Relaxed structures: Sc8P3Te3S

One point defect at a time was put into Sc8P3Te3S: Sc vacancy (5-fold site); Te-on-Sc antisite (5-fold site); S interstitial. The perfect cell has 30 atoms. Its lattice was held, and the atoms relaxed.

Sc8P3Te3S (R-3m), relaxed in r2SCAN:
{"group": "R-3m", "cell": {"a": 7.683, "c": 19.742}, "sites": [["P", "9d", 0, 0.5, 0.5], ["S", "3b", 0, 0, 0.5], ["Sc", "6c", 0, 0, 0.234], ["Sc", "18h", 0.0043, 0.5022, 0.7635], ["Te", "9e", 0, 0.5, 0]]}

Sc8P3Te3S (R-3m), relaxed in PBEsol:
{"group": "R-3m", "cell": {"a": 7.58, "c": 19.568}, "sites": [["P", "9d", 0, 0.5, 0.5], ["S", "3b", 0, 0, 0.5], ["Sc", "6c", 0, 0, 0.2342], ["Sc", "18h", 0.0013, 0.5007, 0.7637], ["Te", "9e", 0, 0.5, 0]]}

A neutral Sc vacancy (5-fold site) in Sc8P3Te3S (R-3m), 30-atom cell, relaxed in r2SCAN:
29
Lattice="-7.6827 0 0 3.8413 -6.6534 0 3.8413 -2.2178 13.1615" pbc="T T T"
Te -5.768 -3.3 0.002
Te -3.868 -0.008 0.002
Sc -3.836 -4.489 1.883
Sc -5.824 -1.073 1.903
Sc -1.872 -1.087 1.883
Sc -0.004 -4.433 1.952
P -1.922 -5.543 3.299
P 1.921 -5.545 3.27
S -3.835 -2.221 3.262
P -0.002 -2.218 3.299
Sc 0.023 -6.664 4.647
Sc 1.942 -3.341 4.647
Sc 3.818 -6.64 4.663
Sc -1.923 -3.326 4.696
Te 1.92 -7.734 6.585
Te 3.816 -4.449 6.585
Te -5.761 -1.11 6.57
Sc -1.964 -5.583 8.527
Sc -3.856 -2.209 8.519
Sc 0.011 -2.161 8.527
P -1.912 -3.332 9.838
P -0.023 -6.659 9.867
P 1.914 -3.304 9.867
S 3.907 -6.691 9.967
Sc 1.882 -7.761 11.217
Sc 0.025 -4.45 11.164
Sc 3.821 -4.403 11.217
Sc 5.852 -7.814 11.339
Te 1.923 -5.546 13.145

A neutral Sc vacancy (5-fold site) in Sc8P3Te3S (R-3m), 30-atom cell, relaxed in PBEsol:
29
Lattice="-7.5799 0 0 3.79 -6.5644 0 3.79 -2.1881 13.0452" pbc="T T T"
Te -5.689 -3.262 -0.001
Te -3.81 -0.006 -0.001
Sc -3.782 -4.411 1.872
Sc -0.002 -4.375 1.932
Sc -5.724 -1.071 1.891
Sc -1.861 -1.083 1.872
P 1.896 -5.471 3.247
S -3.781 -2.194 3.211
P -1.892 -5.467 3.278
P -0.002 -2.192 3.278
Sc 0.023 -6.613 4.595
Sc 3.771 -6.553 4.624
Sc -1.929 -3.262 4.644
Sc 1.949 -3.278 4.595
Te 1.892 -7.613 6.542
Te 3.749 -4.397 6.542
Te -5.683 -1.095 6.514
Sc -3.806 -2.179 8.444
Sc -1.946 -5.514 8.459
Sc 0.013 -2.122 8.459
P -0.002 -6.557 9.763
P -1.889 -3.286 9.757
P 1.888 -3.284 9.763
S 3.835 -6.59 9.873
Sc 1.865 -7.653 11.125
Sc 0.019 -4.387 11.078
Sc 3.771 -4.353 11.125
Sc 5.764 -7.704 11.22
Te 1.898 -5.472 13.032

A neutral Te-on-Sc antisite (5-fold site) in Sc8P3Te3S (R-3m), 30-atom cell, relaxed in r2SCAN:
30
Lattice="-7.6827 0 0 3.8413 -6.6534 0 3.8413 -2.2178 13.1615" pbc="T T T"
Te -1.859 -3.362 0.051
Te -5.703 -3.335 0.064
Te -3.804 -0.047 0.064
Sc -3.779 -4.508 1.951
Sc 0.056 -4.468 1.982
Sc -5.758 -1.111 1.96
Sc -1.827 -1.127 1.951
P -1.86 -5.574 3.344
P 1.98 -5.579 3.32
S -3.784 -2.251 3.31
P 0.056 -2.256 3.344
Sc 0.08 -6.657 4.741
Sc 3.886 -6.679 4.727
Sc 1.964 -3.394 4.741
Sc -1.839 -3.374 4.797
Te 1.982 -7.765 6.645
Te 3.875 -4.487 6.645
Te -5.7 -1.145 6.637
Te 0.099 -4.493 6.659
Sc -1.84 -5.571 8.56
Sc -3.784 -2.251 8.573
Sc 0.063 -2.274 8.56
P -1.86 -3.362 9.945
P 0.042 -6.708 9.953
S 3.973 -6.729 10.003
P 1.989 -3.336 9.953
Sc 1.965 -7.78 11.279
Sc 0.093 -4.489 11.252
Sc 3.879 -4.465 11.279
Sc 5.89 -7.836 11.387

A neutral Te-on-Sc antisite (5-fold site) in Sc8P3Te3S (R-3m), 30-atom cell, relaxed in PBEsol:
30
Lattice="-7.5799 0 0 3.79 -6.5644 0 3.79 -2.1881 13.0452" pbc="T T T"
Te -5.626 -3.297 0.059
Te -1.834 -3.318 0.053
Te -3.748 -0.044 0.059
Sc -3.728 -4.427 1.94
Sc -5.661 -1.108 1.949
Sc -1.82 -1.122 1.94
Sc 0.057 -4.409 1.963
P -1.837 -5.497 3.318
P 1.956 -5.506 3.293
S -3.731 -2.222 3.286
P 0.053 -2.225 3.318
Sc 0.076 -6.577 4.698
Sc 3.837 -6.592 4.687
Sc 1.943 -3.342 4.698
Sc -1.822 -3.324 4.759
Te 1.954 -7.642 6.6
Te 0.11 -4.439 6.611
Te 3.805 -4.436 6.6
Te -5.625 -1.129 6.581
Sc -1.823 -5.498 8.484
Sc -3.731 -2.222 8.492
Sc 0.06 -2.237 8.484
P 0.063 -6.605 9.841
P 1.961 -3.317 9.841
S 3.905 -6.631 9.902
P -1.837 -3.316 9.86
Sc 1.948 -7.672 11.184
Sc 0.089 -4.428 11.162
Sc 3.828 -4.415 11.184
Sc 5.807 -7.729 11.263

A neutral S interstitial in Sc8P3Te3S (R-3m), 30-atom cell, relaxed in r2SCAN:
{"group": "R-3m", "cell": {"a": 7.683, "c": 39.484}, "sites": [["P", "18h", 0.0003, 0.5002, 0.75], ["S", "3b", 0, 0, 0.5], ["S", "6c", 0, 0, 0.2481], ["Sc", "6c", 0, 0, 0.1172], ["Sc", "6c", 0, 0, 0.3828], ["Sc", "18h", 0.0021, 0.5011, 0.3828], ["Sc", "18h", 0.0233, 0.5117, 0.1202], ["Te", "9d", 0, 0.5, 0.5], ["Te", "9e", 0, 0.5, 0]]}

A neutral S interstitial in Sc8P3Te3S (R-3m), 30-atom cell, relaxed in PBEsol:
{"group": "R-3m", "cell": {"a": 7.58, "c": 39.135}, "sites": [["P", "18h", 0.0006, 0.5003, 0.7499], ["S", "3b", 0, 0, 0.5], ["S", "6c", 0, 0, 0.2473], ["Sc", "6c", 0, 0, 0.1173], ["Sc", "6c", 0, 0, 0.3827], ["Sc", "18h", 0.0067, 0.5033, 0.383], ["Sc", "18h", 0.0225, 0.5113, 0.1203], ["Te", "9d", 0, 0.5, 0.5], ["Te", "9e", 0, 0.5, 0]]}
